Relaxed structures: InGaAl3As5

Films of InGaAl3As5 with (010) faces were cut to different thicknesses. Each has the bulk's composition, and bare surfaces. Indices refer to the conventional cell of the ordered crystal (Cm). The in-plane lattice was held at the bulk's, and all atoms relaxed.

InGaAl3As5 (Cm), relaxed in HSE06:
{"group": "Cm", "cell": {"a": 13.504, "b": 4.075, "c": 9.988, "beta": 119.45}, "sites": [["Al", "2a", 0.1029, 0.5, 0.4027], ["Al", "2a", 0.1966, 0, 0.7916], ["Al", "2a", 0.4971, 0.5, 0.9972], ["As", "2a", 0.0118, 0, 0.2529], ["As", "2a", 0.0981, 0.5, 0.6464], ["As", "2a", 0.1892, 0, 0.0315], ["As", "2a", 0.3032, 0.5, 0.4653], ["As", "2a", 0.3977, 0, 0.8532], ["Ga", "2a", 0.4025, 0, 0.6086], ["In", "2a", 0.3009, 0.5, 0.2007]]}

The (010) surface of InGaAl3As5 (Cm), 4.1 Å film, relaxed in HSE06:
20
Lattice="12.2206 0.0002 0 -2.7335 9.6046 0 0 0 15.0335" pbc="T T F"
As 5.342 2.571 6.182
As 6.505 6.393 6.199
As 1.124 8.098 6.18
As 10.676 0.537 6.373
As -0.295 4.385 6.389
In 3.616 0.892 7.187
Al 4.968 4.768 7.154
Al 6.273 8.584 7.224
Ga 10.38 2.751 7.345
Al -0.47 6.643 7.295
Al 7.007 1.84 7.738
Ga 2.903 7.553 7.688
Al 1.53 3.782 7.809
In 8.359 5.694 7.847
Al -2.509 9.57 7.879
As 4.448 9.188 8.645
As 3.199 5.339 8.66
As 1.761 1.59 8.834
As 8.601 3.296 8.854
As 10.086 7.374 8.851

The (010) surface of InGaAl3As5 (Cm), 4.1 Å film, relaxed in PBEsol:
20
Lattice="12.1916 0.0002 0 -2.727 9.5829 0 0 0 15.0335" pbc="T T F"
As 5.32 2.568 6.171
As 6.484 6.381 6.19
As 1.124 8.081 6.179
As 10.641 0.541 6.354
As -0.304 4.376 6.367
In 3.616 0.887 7.21
Al 4.962 4.757 7.178
Al 6.262 8.564 7.246
Ga 10.361 2.743 7.349
Al -0.461 6.623 7.314
Al 6.998 1.831 7.719
Ga 2.902 7.535 7.685
Al 1.53 3.772 7.788
In 8.348 5.678 7.824
Al -2.498 9.548 7.855
As 3.182 5.332 8.68
As 4.428 9.168 8.667
As 1.752 1.589 8.844
As 8.584 3.29 8.854
As 10.052 7.36 8.862

The (010) surface of InGaAl3As5 (Cm), 4.1 Å film, relaxed in r2SCAN:
20
Lattice="12.2201 -0.0065 0 -2.7386 9.5948 0 0 0 15.0335" pbc="T T F"
As 5.344 2.568 6.188
As 6.503 6.385 6.201
As 1.121 8.084 6.184
As 10.675 0.534 6.39
As -0.305 4.376 6.4
Al 4.968 4.763 7.148
In 3.619 0.887 7.19
Al 6.267 8.57 7.225
Ga 10.374 2.742 7.349
Al -0.475 6.633 7.294
Al 7.004 1.833 7.739
Ga 2.895 7.543 7.685
Al 1.526 3.776 7.808
In 8.36 5.681 7.843
Al -2.511 9.564 7.885
As 3.196 5.334 8.643
As 4.436 9.171 8.634
As 1.763 1.591 8.833
As 8.6 3.284 8.849
As 10.085 7.362 8.845

The (010) surface of InGaAl3As5 (Cm), 6.1 Å film, relaxed in HSE06:
30
Lattice="12.2206 0.0002 0 -2.7335 9.6046 0 0 0 17.067" pbc="T T F"
As 6.653 6.342 6.17
As 10.84 0.443 6.32
As 5.575 2.513 6.29
As -0.011 4.298 6.316
As 1.425 7.993 6.267
In 3.599 0.885 6.784
Ga 10.415 2.764 6.91
Al 4.949 4.781 6.887
Al -0.457 6.608 6.909
Al 6.229 8.609 6.906
Al 11.955 0.093 8.533
As 1.737 1.55 8.533
Al 6.566 2.03 8.533
As 8.665 3.345 8.533
Al 1.1 3.938 8.533
As 3.204 5.309 8.533
In 7.871 5.879 8.533
As 10.079 7.349 8.533
Ga 2.478 7.696 8.533
As 4.488 9.208 8.533
Ga 10.415 2.764 10.157
Al 4.949 4.781 10.18
Al -0.457 6.608 10.158
Al 6.229 8.609 10.161
In 3.599 0.885 10.283
As 10.84 0.443 10.747
As 5.575 2.513 10.777
As -0.011 4.298 10.751
As 1.425 7.993 10.8
As 6.653 6.342 10.897

The (010) surface of InGaAl3As5 (Cm), 6.1 Å film, relaxed in PBEsol:
30
Lattice="12.1916 0.0002 0 -2.727 9.5829 0 0 0 17.067" pbc="T T F"
As 6.651 6.325 6.16
As 10.82 0.445 6.309
As 5.573 2.505 6.28
As -0.008 4.281 6.304
As 1.437 7.968 6.265
In 3.603 0.877 6.807
Ga 10.397 2.756 6.929
Al 4.946 4.769 6.906
Al -0.451 6.589 6.928
Al 6.22 8.586 6.925
Al 11.902 0.106 8.533
As 1.726 1.55 8.533
Al 6.529 2.031 8.533
As 8.635 3.339 8.533
Al 1.073 3.938 8.533
As 3.18 5.304 8.533
In 7.83 5.871 8.533
As 10.038 7.341 8.533
Ga 2.454 7.685 8.533
As 4.462 9.189 8.533
Ga 10.397 2.756 10.138
Al -0.451 6.589 10.139
Al 6.22 8.586 10.142
Al 4.946 4.769 10.161
In 3.603 0.877 10.26
As 10.82 0.445 10.758
As 5.573 2.505 10.787
As -0.008 4.281 10.763
As 1.437 7.968 10.802
As 6.651 6.325 10.907

The (010) surface of InGaAl3As5 (Cm), 6.1 Å film, relaxed in r2SCAN:
30
Lattice="12.2201 -0.0065 0 -2.7386 9.5948 0 0 0 17.067" pbc="T T F"
As 6.645 6.335 6.171
As 10.835 0.443 6.324
As 5.574 2.51 6.293
As -0.02 4.289 6.32
As 1.425 7.977 6.272
In 3.601 0.879 6.783
Ga 10.413 2.755 6.914
Al 4.944 4.774 6.881
Al -0.462 6.598 6.904
Al 6.221 8.599 6.901
Al 11.957 0.088 8.533
As 1.736 1.548 8.533
Al 6.567 2.021 8.533
As 8.666 3.334 8.533
Al 1.099 3.932 8.533
As 3.204 5.301 8.533
In 7.869 5.869 8.533
As 10.081 7.337 8.533
Ga 2.478 7.684 8.533
As 4.485 9.193 8.533
Ga 10.413 2.755 10.153
Al 4.944 4.774 10.186
Al -0.462 6.598 10.163
Al 6.221 8.599 10.166
In 3.601 0.879 10.284
As 10.835 0.443 10.743
As -0.02 4.289 10.747
As 5.574 2.51 10.774
As 1.425 7.977 10.795
As 6.645 6.335 10.896

The (010) surface of InGaAl3As5 (Cm), 8.1 Å film, relaxed in HSE06:
40
Lattice="12.2206 0.0002 0 -2.7335 9.6046 0 0 0 19.1005" pbc="T T F"
As 6.631 6.337 6.13
As 1.444 7.994 6.247
As 10.847 0.444 6.298
As 5.579 2.51 6.268
As -0.031 4.306 6.301
In 3.661 0.862 6.907
Ga 10.466 2.738 7.024
Al 5.002 4.757 6.989
Al -0.385 6.598 7.021
Al 6.299 8.581 6.999
In 7.989 5.827 8.348
Al 12.047 0.058 8.411
Al 6.662 1.98 8.409
Al 1.168 3.925 8.418
Ga 2.6 7.673 8.41
As 1.779 1.547 8.562
As 8.73 3.307 8.614
As 3.252 5.281 8.596
As -2.077 7.334 8.594
As 4.575 9.187 8.598
As 10.729 0.479 10.504
As 5.4 2.532 10.507
As -0.169 4.384 10.502
As 6.522 6.35 10.539
As 1.253 8.109 10.487
Ga 10.077 2.871 10.69
Al 4.57 4.86 10.689
Al -0.815 6.782 10.691
Al 5.911 8.727 10.683
In 3.245 1.025 10.753
Al 7.092 1.795 12.079
Al 1.556 3.779 12.101
Ga 2.989 7.54 12.077
Al -2.475 9.559 12.111
In 8.405 5.665 12.193
As 3.37 5.246 12.803
As -1.898 7.312 12.833
As 4.713 9.108 12.799
As 8.921 3.192 12.853
As 1.888 1.535 12.971

The (010) surface of InGaAl3As5 (Cm), 8.1 Å film, relaxed in PBEsol:
40
Lattice="12.1916 0.0002 0 -2.727 9.5829 0 0 0 19.1005" pbc="T T F"
As 6.629 6.321 6.128
As 10.822 0.447 6.286
As 5.569 2.503 6.259
As -0.03 4.29 6.288
As 1.458 7.971 6.255
In 3.665 0.854 6.94
Ga 10.449 2.729 7.043
Al 5.004 4.746 7.018
Al -0.372 6.576 7.049
Al 6.295 8.557 7.029
Al 12.003 0.064 8.407
Al 6.633 1.978 8.407
Al 1.152 3.922 8.413
In 7.965 5.814 8.354
Ga 2.589 7.658 8.42
As 1.767 1.547 8.569
As 8.705 3.297 8.617
As 3.234 5.274 8.604
As -2.08 7.324 8.601
As 4.553 9.168 8.609
As 10.693 0.483 10.497
As 5.379 2.533 10.5
As -0.18 4.376 10.491
As 6.499 6.338 10.532
As 1.246 8.089 10.483
In 3.233 1.023 10.747
Ga 10.048 2.867 10.68
Al 4.544 4.855 10.693
Al -0.826 6.769 10.694
Al 5.885 8.714 10.687
Al 7.087 1.784 12.051
Al 1.563 3.765 12.072
Ga 2.99 7.52 12.057
Al -2.455 9.537 12.082
In 8.398 5.645 12.16
As 8.917 3.179 12.845
As 3.363 5.238 12.814
As -1.89 7.295 12.842
As 4.702 9.081 12.812
As 1.897 1.529 12.973

The (010) surface of InGaAl3As5 (Cm), 8.1 Å film, relaxed in r2SCAN:
40
Lattice="12.2201 -0.0065 0 -2.7386 9.5948 0 0 0 19.1005" pbc="T T F"
As 6.627 6.329 6.131
As 10.843 0.444 6.309
As 5.581 2.505 6.278
As -0.039 4.296 6.31
As 1.447 7.978 6.256
In 3.662 0.856 6.907
Ga 10.46 2.73 7.026
Al 4.996 4.751 6.978
Al -0.392 6.589 7.01
Al 6.288 8.571 6.989
In 7.986 5.817 8.349
Al 12.047 0.052 8.417
Al 6.663 1.971 8.417
Al 1.166 3.92 8.422
Ga 2.598 7.662 8.416
As 1.777 1.546 8.56
As 8.73 3.295 8.613
As 3.251 5.273 8.588
As -2.076 7.328 8.585
As 4.57 9.171 8.592
As 10.73 0.473 10.512
As 5.403 2.528 10.516
As -0.171 4.377 10.508
As 6.517 6.34 10.541
As 1.251 8.096 10.488
Ga 10.078 2.861 10.684
Al 4.568 4.853 10.683
Al -0.817 6.772 10.684
Al 5.907 8.714 10.679
In 3.245 1.023 10.751
Al 7.087 1.788 12.091
Al 1.547 3.777 12.112
Ga 2.981 7.53 12.074
Al -2.484 9.552 12.122
In 8.403 5.65 12.193
As 8.926 3.177 12.844
As 3.364 5.245 12.792
As -1.899 7.306 12.822
As 4.701 9.09 12.791
As 1.886 1.535 12.969
